Relaxed structures from a DFT study of Co on Si's site in SiC (F-43m)

They can include metastable forms and reference structures, such as a clean host or a free molecule. Learned potentials proposed many of the starting structures, and made any amorphous part.

A periodic cell (C36CoSi35, charge -1, net moment 2 μB), relaxed in DD-RSH-CAM:
72
Lattice="0 -4.3567 8.7134 8.7134 0 4.3567 -4.3567 8.7134 0" pbc="T T T"
C -1.093 3.271 1.086
C 1.185 1.188 1.184
Si 2.192 -0.022 2.19
Si -0.02 2.192 2.187
Si -2.181 4.361 2.174
Si 2.182 4.366 2.186
Si 0.008 6.538 2.181
C 1.089 -1.096 3.268
C -1.093 1.09 3.26
C 3.276 1.089 3.277
C 1.094 3.276 3.271
C -1.087 5.446 3.265
C 3.265 5.455 3.274
C 1.095 7.628 3.272
Si -0.002 0.005 4.343
Si 6.53 2.186 4.335
Si 4.368 -0.001 4.363
Si -2.177 2.176 4.354
Si 2.179 2.18 4.358
Si 0.001 4.354 4.356
Si 4.35 4.372 4.359
Si -2.182 6.529 4.359
Si 2.184 6.542 4.382
C 3.267 -1.092 5.444
C 1.091 1.087 5.44
C 5.447 1.092 5.447
C -1.076 3.264 5.426
C 3.266 3.269 5.447
C -3.267 5.442 5.447
C 1.079 5.433 5.444
C 5.446 5.447 5.447
C 3.196 7.55 5.545
Si -0.018 -2.174 6.526
Si 2.18 0.001 6.532
Si 6.531 -0.022 6.536
Si 0 2.174 6.532
Si 4.36 2.179 6.533
Si -2.179 4.332 6.529
Si 2.178 4.357 6.541
Si 0.002 6.532 6.536
Si 4.335 6.527 6.539
C 1.095 -1.091 7.615
C 5.423 -1.086 7.635
C -1.068 1.065 7.623
C 3.264 1.093 7.624
C -3.171 3.192 7.553
C 1.086 3.264 7.626
C 5.447 3.267 7.625
C -1.091 5.44 7.614
C 3.269 5.424 7.646
Si 2.191 -2.17 8.693
Si 6.531 -2.177 8.71
Si 0.009 -0.009 8.711
Si 4.354 0 8.714
Si -2.174 2.17 8.692
Si 2.183 2.184 8.722
Si 4.356 4.35 8.726
Si -0.006 4.358 8.709
C 5.43 -3.267 9.792
C 3.269 -1.077 9.807
C 7.626 -1.071 9.778
C 1.093 1.088 9.803
C 5.442 1.081 9.79
C -1.085 3.26 9.799
C 3.271 3.266 9.816
Si 4.356 -2.174 10.892
Si 6.534 0.001 10.886
Si 4.378 2.181 10.9
Si 2.184 4.38 10.899
C 7.554 -3.163 11.908
C 5.423 -1.067 11.982
Co 4.344 4.34 13.056

A periodic cell (C36CoSi35, charge -2, net moment 3 μB), relaxed in DD-RSH-CAM:
72
Lattice="0 -4.3567 8.7134 8.7134 0 4.3567 -4.3567 8.7134 0" pbc="T T T"
Co 0.001 0 0
C -1.085 3.27 1.089
C 1.186 1.182 1.183
Si 2.181 0.024 2.178
Si 0.03 2.181 2.173
Si -2.176 4.359 2.172
Si 2.187 4.365 2.188
Si 0 6.542 2.18
C 1.093 -1.089 3.267
C -1.082 1.096 3.257
C 3.29 1.091 3.291
C 1.095 3.291 3.284
C -1.089 5.447 3.268
C 3.261 5.455 3.274
C 1.087 7.625 3.271
Si 0.001 0.008 4.34
Si 6.539 2.183 4.332
Si 4.37 0.004 4.367
Si -2.17 2.171 4.352
Si 2.185 2.186 4.355
Si 0.003 4.357 4.361
Si 4.351 4.375 4.356
Si -2.184 6.535 4.357
Si 2.177 6.541 4.385
C 3.268 -1.091 5.448
C 1.095 1.09 5.441
C -1.074 3.262 5.425
C -3.269 5.441 5.443
C 5.446 5.446 5.449
C 5.454 1.092 5.451
C 3.269 3.273 5.452
C 1.068 5.43 5.452
C 3.176 7.531 5.54
Si -0.023 -2.179 6.531
Si 2.175 -0.006 6.537
Si 6.542 -0.022 6.535
Si -0.002 2.173 6.531
Si 4.364 2.178 6.533
Si -2.184 4.329 6.534
Si 2.174 4.359 6.542
Si -0.006 6.528 6.543
Si 4.334 6.536 6.537
C -3.175 3.172 7.532
C 1.096 -1.098 7.622
C 5.424 -1.09 7.633
C -1.068 1.065 7.622
C 3.265 1.091 7.621
C 1.085 3.261 7.625
C 5.45 3.266 7.624
C -1.1 5.439 7.619
C 3.267 5.423 7.646
Si 2.181 -2.183 8.737
Si 6.527 -2.179 8.711
Si 0.01 -0.012 8.71
Si 4.358 -0.001 8.714
Si -2.179 2.177 8.69
Si 2.179 2.179 8.719
Si 4.354 4.346 8.726
Si -0.016 4.357 8.707
C 5.421 -3.27 9.784
C 3.278 -1.064 9.805
C 7.625 -1.071 9.775
C 1.09 1.088 9.806
C 5.446 1.076 9.777
C -1.09 3.264 9.802
C 3.266 3.258 9.809
Si 4.356 -2.169 10.892
Si 6.536 0.002 10.882
Si 4.381 2.176 10.897
Si 2.177 4.38 10.894
C 7.529 -3.172 11.885
C 5.427 -1.063 11.981

A periodic cell (C36CoSi35, charge -3, net moment 2 μB), relaxed in DD-RSH-CAM:
72
Lattice="0 -4.3567 8.7134 8.7134 0 4.3567 -4.3567 8.7134 0" pbc="T T T"
C -1.085 3.267 1.09
C 1.19 1.179 1.181
Si 2.183 0.022 2.178
Si 0.031 2.178 2.172
Si -2.177 4.357 2.172
Si 2.187 4.364 2.187
Si 0 6.542 2.18
C 1.092 -1.091 3.266
C -1.082 1.095 3.257
C 3.29 1.09 3.291
C 1.096 3.288 3.281
C -1.089 5.445 3.266
C 3.26 5.457 3.273
C 1.084 7.626 3.271
Si 0.001 0.007 4.341
Si 6.537 2.183 4.333
Si 4.369 0.005 4.368
Si -2.17 2.172 4.352
Si 2.186 2.186 4.355
Si 0.003 4.355 4.358
Si 4.35 4.376 4.356
Si -2.183 6.534 4.357
Si 2.173 6.542 4.384
C 3.269 -1.093 5.447
C 1.095 1.088 5.441
C -1.073 3.262 5.425
C -3.269 5.441 5.444
C 5.445 5.447 5.449
C 5.452 1.093 5.452
C 3.268 3.273 5.452
C 1.066 5.428 5.451
C 3.172 7.534 5.537
Si -0.024 -2.181 6.533
Si 4.353 -2.184 6.543
Si 2.177 -0.005 6.536
Si 6.54 -0.021 6.534
Si -0.001 2.172 6.531
Si 4.362 2.179 6.534
Si -2.181 4.33 6.535
Si 2.173 4.36 6.541
Si 4.333 6.538 6.534
C -3.172 3.173 7.534
C 1.098 -1.101 7.621
C 5.425 -1.088 7.636
C -1.066 1.064 7.623
C 3.265 1.091 7.622
C 1.086 3.261 7.624
C 5.449 3.266 7.626
C -1.096 5.439 7.619
C 3.267 5.425 7.645
Co 0.001 -4.354 8.712
Si 2.183 -2.184 8.737
Si 6.526 -2.177 8.712
Si 0.011 -0.014 8.709
Si 4.358 0.002 8.716
Si -2.177 2.177 8.69
Si 2.179 2.18 8.719
Si 4.353 4.348 8.726
Si -0.014 4.357 8.706
C 5.42 -3.268 9.783
C 3.28 -1.064 9.806
C 7.625 -1.072 9.777
C 1.09 1.086 9.805
C 5.447 1.078 9.78
C -1.088 3.263 9.802
C 3.264 3.259 9.81
Si 4.356 -2.169 10.893
Si 6.536 0.002 10.885
Si 4.38 2.179 10.899
Si 2.173 4.38 10.894
C 7.525 -3.174 11.886
C 5.427 -1.061 11.983

A periodic cell (C36CoSi35, charge -1, net moment 4 μB), relaxed in DD-RSH-CAM:
72
Lattice="0 -4.3567 8.7134 8.7134 0 4.3567 -4.3567 8.7134 0" pbc="T T T"
Co 0 0.002 0.001
C -1.085 3.264 1.088
C 1.163 1.14 1.163
Si 2.191 0.011 2.189
Si 0.017 2.177 2.18
Si -2.177 4.357 2.174
Si 2.183 4.362 2.184
Si 0.001 6.537 2.177
C 1.094 -1.09 3.27
C -1.087 1.095 3.266
C 3.288 1.088 3.286
C 1.096 3.279 3.276
C -1.087 5.444 3.265
C 3.267 5.453 3.272
C 1.087 7.624 3.268
Si 0 0.005 4.347
Si 6.536 2.177 4.344
Si 4.367 0.001 4.365
Si -2.174 2.178 4.356
Si 2.185 2.181 4.357
Si 0.006 4.356 4.355
Si 4.354 4.368 4.359
Si -2.178 6.533 4.355
Si 2.178 6.541 4.372
C 3.27 -1.093 5.447
C 1.094 1.086 5.443
C -1.075 3.268 5.429
C -3.267 5.444 5.441
C 1.078 5.439 5.447
C 5.445 5.451 5.448
C 5.45 1.089 5.452
C 3.269 3.27 5.45
C 3.197 7.574 5.519
Si -0.014 -2.181 6.53
Si 4.355 -2.181 6.542
Si 2.179 -0.006 6.535
Si 6.53 -0.009 6.548
Si 0 2.175 6.529
Si 4.361 2.179 6.535
Si -2.173 4.344 6.523
Si 2.177 4.36 6.537
Si 4.343 6.539 6.54
C 1.091 -1.098 7.622
C 5.428 -1.088 7.636
C -1.077 1.079 7.624
C 3.266 1.089 7.622
C -3.197 3.215 7.553
C 1.085 3.265 7.621
C 5.447 3.268 7.625
C -1.096 5.442 7.619
C 3.266 5.433 7.638
Si 2.179 -2.183 8.726
Si 6.529 -2.177 8.713
Si 0.005 -0.008 8.711
Si 4.355 0 8.717
Si -2.178 2.182 8.702
Si 2.178 2.178 8.712
Si -0.01 4.358 8.706
Si 4.354 4.352 8.721
C 5.424 -3.269 9.787
C 3.272 -1.075 9.804
C 7.625 -1.077 9.787
C 1.09 1.087 9.801
C 5.444 1.083 9.791
C -1.087 3.266 9.803
C 3.263 3.261 9.803
Si 4.356 -2.172 10.893
Si 6.536 0.003 10.888
Si 4.369 2.181 10.892
Si 2.167 4.368 10.881
C 7.551 -3.215 11.907
C 5.436 -1.074 11.984

A periodic cell (C36CoSi35, charge +1), relaxed in HSE06:
72
Lattice="0 -4.3567 8.7134 8.7134 0 4.3567 -4.3567 8.7134 0" pbc="T T T"
C 1.089 1.089 1.088
C -1.091 3.272 1.092
Si 2.186 -0.024 2.184
Si -0.025 2.181 2.186
Si -2.179 4.355 2.187
Si 0.002 6.527 2.177
C 1.092 -1.089 3.274
C -1.096 1.093 3.277
C 3.263 1.088 3.262
C 1.088 3.263 3.265
C -1.089 5.445 3.268
C 3.266 5.434 3.264
C 1.086 7.62 3.264
Si 2.175 6.527 4.328
Si 0.001 0.003 4.362
Si 4.354 -0.001 4.356
Si 2.176 2.177 4.356
Si 6.528 2.184 4.383
Si -0.002 4.358 4.355
Si 4.357 4.351 4.36
Si -2.17 6.537 4.358
C 3.27 -1.088 5.446
C 1.087 1.092 5.446
C 5.438 1.092 5.447
C 3.266 3.267 5.443
C -3.265 5.449 5.441
C 5.447 5.439 5.449
C 1.099 5.453 5.441
C 3.28 7.635 5.435
C -1.095 3.269 5.45
Si 0.026 -2.169 6.53
Si 4.366 -2.172 6.53
Si 2.182 0.008 6.531
Si 6.531 0.027 6.54
Si -0.001 2.183 6.536
Si 4.35 2.182 6.538
Si -2.174 4.384 6.532
Si 2.182 4.359 6.53
Si 4.384 6.531 6.541
C 1.092 -1.082 7.621
C 5.453 -1.088 7.621
C -1.095 1.095 7.625
C 3.268 1.088 7.624
C -3.278 3.276 7.635
C 1.09 3.27 7.62
C 5.444 3.266 7.627
C -1.078 5.451 7.619
C 3.269 5.452 7.618
Co 0.002 -4.35 8.714
Si 2.186 -2.174 8.688
Si 6.54 -2.177 8.714
Si 0 0.003 8.715
Si 4.355 0.001 8.711
Si -2.174 2.173 8.74
Si 2.175 2.175 8.705
Si 6.528 2.183 8.723
Si 0.006 4.355 8.711
Si 4.358 4.357 8.711
C 5.453 -3.268 9.805
C 3.268 -1.096 9.802
C 7.622 -1.09 9.809
C 1.091 1.086 9.801
C 5.442 1.092 9.814
C -1.083 3.264 9.803
C 3.265 3.264 9.795
Si 4.359 -2.183 10.892
Si 2.174 -0.01 10.885
Si 6.533 0.001 10.898
Si 4.328 2.169 10.886
Si 2.174 4.33 10.884
C 7.628 -3.273 11.985
C 5.449 -1.096 11.982

A periodic cell (C36CoSi35, charge +1), relaxed in DD-RSH-CAM:
72
Lattice="0 -4.3567 8.7134 8.7134 0 4.3567 -4.3567 8.7134 0" pbc="T T T"
C 1.083 1.083 1.084
C -1.094 3.27 1.094
Si 2.184 -0.027 2.183
Si -0.027 2.178 2.185
Si -2.181 4.356 2.187
Si 0.001 6.525 2.176
C 1.091 -1.09 3.275
C -1.101 1.094 3.28
C 3.262 1.085 3.261
C 1.085 3.261 3.265
C -1.09 5.446 3.268
C 3.266 5.431 3.259
C 1.087 7.617 3.261
Si 2.18 6.529 4.325
Si 0.001 0.004 4.362
Si 4.356 -0.005 4.354
Si 2.175 2.175 4.355
Si 6.53 2.181 4.384
Si -0.003 4.359 4.355
Si 4.356 4.351 4.359
Si -2.169 6.538 4.358
C 3.271 -1.088 5.447
C 1.084 1.093 5.447
C 5.436 1.091 5.447
C 3.265 3.265 5.441
C 5.447 5.439 5.448
C -3.264 5.453 5.443
C 1.103 5.454 5.438
C 3.288 7.641 5.426
C -1.097 3.272 5.454
Si 0.026 -2.17 6.534
Si 4.37 -2.171 6.528
Si 2.181 0.008 6.53
Si 6.534 0.026 6.535
Si -0.003 2.184 6.538
Si 4.349 2.182 6.537
Si -2.177 4.385 6.536
Si 2.184 4.361 6.529
Si 4.384 6.534 6.538
C 1.091 -1.079 7.622
C 5.457 -1.087 7.62
C -1.095 1.095 7.628
C 3.268 1.088 7.623
C -3.286 3.284 7.642
C 1.092 3.271 7.619
C 5.443 3.265 7.626
C -1.077 5.454 7.619
C 3.272 5.452 7.618
Co 0.003 -4.346 8.714
Si 2.182 -2.174 8.688
Si 6.544 -2.176 8.714
Si -0.002 0.002 8.719
Si 4.354 0 8.71
Si -2.177 2.176 8.74
Si 2.176 2.175 8.704
Si 6.525 2.186 8.727
Si 0.006 4.355 8.71
Si 4.362 4.359 8.712
C 5.456 -3.269 9.804
C 3.27 -1.1 9.802
C 7.623 -1.09 9.812
C 1.092 1.086 9.8
C 5.439 1.09 9.817
C -1.083 3.264 9.803
C 3.265 3.265 9.792
Si 4.36 -2.187 10.892
Si 2.172 -0.014 10.883
Si 6.533 0 10.902
Si 4.329 2.174 10.887
Si 2.177 4.33 10.886
C 7.635 -3.28 11.991
C 5.449 -1.1 11.983
